Relaxed structures: Cu3NbSeTe3

In Cu3NbSeTe3, every Cu atom was replaced by Li, Ag or Au. Each began in the structure of Cu3NbSeTe3, and the atoms and the lattice relaxed within its symmetry.

Cu3NbSeTe3 (R3m), relaxed in HSE06 (VASP):
{"group": "R3m", "cell": {"a": 8.334, "c": 10.476}, "sites": [["Cu", "9b", 0.004, 0.502, 0.6672], ["Nb", "3a", 0, 0, 0.1675], ["Se", "3a", 0, 0, 0.9363], ["Te", "9b", 0.1721, 0.3443, 0.2507]]}

Li3NbSeTe3 (R3m), relaxed in r2SCAN (GPAW):
{"group": "R3m", "cell": {"a": 9.049, "c": 11.884}, "sites": [["Li", "9b", 0.0075, 0.5038, 0.6675], ["Nb", "3a", 0, 0, 0.1689], ["Se", "3a", 0, 0, 0.9669], ["Te", "9b", 0.0167, 0.5083, 0.9064]]}

Li3NbSeTe3 (R3m), relaxed in HSE06 (VASP):
{"group": "R3m", "cell": {"a": 9.064, "c": 11.804}, "sites": [["Li", "9b", 0.0085, 0.5042, 0.6672], ["Nb", "3a", 0, 0, 0.169], ["Se", "3a", 0, 0, 0.9665], ["Te", "9b", 0.0187, 0.5093, 0.9068]]}

Au3NbSeTe3 (R3m), relaxed in HSE06 (VASP):
{"group": "R3m", "cell": {"a": 8.733, "c": 11.077}, "sites": [["Au", "9b", 0.1686, 0.3371, 0.0014], ["Nb", "3a", 0, 0, 0.1664], ["Se", "3a", 0, 0, 0.9456], ["Te", "9b", 0.1689, 0.3377, 0.2471]]}
